Relaxed structures: ScGaN2

Superlattices of ScGaN2 and ScAlN2 were built with (001) interfaces. Each has n planes of Ga and then n of Al, and n was varied. Each stands free: its atoms and lattice relaxed, so the two kinds of layer share one in-plane lattice. The two pure crystals are given unstrained, in the same structure.

Sc2AlGaN4 (P4/mmm), 2 + 2 superlattice, relaxed in PBE (VASP):
{"group": "P4/mmm", "cell": {"a": 3.091, "c": 17.624}, "sites": [["Al", "2g", 0, 0, 0.1223], ["Ga", "2g", 0, 0, 0.3725], ["N", "1a", 0, 0, 0], ["N", "1b", 0, 0, 0.5], ["N", "2g", 0, 0, 0.2419], ["N", "2h", 0.5, 0.5, 0.1226], ["N", "2h", 0.5, 0.5, 0.3727], ["Sc", "1c", 0.5, 0.5, 0], ["Sc", "1d", 0.5, 0.5, 0.5], ["Sc", "2h", 0.5, 0.5, 0.2456]]}

Sc2AlGaN4 (P4/mmm), 3 + 3 superlattice, relaxed in PBE (VASP):
{"group": "P4/mmm", "cell": {"a": 3.091, "c": 26.407}, "sites": [["Al", "1a", 0, 0, 0], ["Al", "2g", 0, 0, 0.1634], ["Ga", "1b", 0, 0, 0.5], ["Ga", "2g", 0, 0, 0.3301], ["N", "1c", 0.5, 0.5, 0], ["N", "1d", 0.5, 0.5, 0.5], ["N", "2g", 0, 0, 0.0817], ["N", "2g", 0, 0, 0.2434], ["N", "2g", 0, 0, 0.415], ["N", "2h", 0.5, 0.5, 0.1637], ["N", "2h", 0.5, 0.5, 0.3304], ["Sc", "2h", 0.5, 0.5, 0.0819], ["Sc", "2h", 0.5, 0.5, 0.2457], ["Sc", "2h", 0.5, 0.5, 0.4152]]}
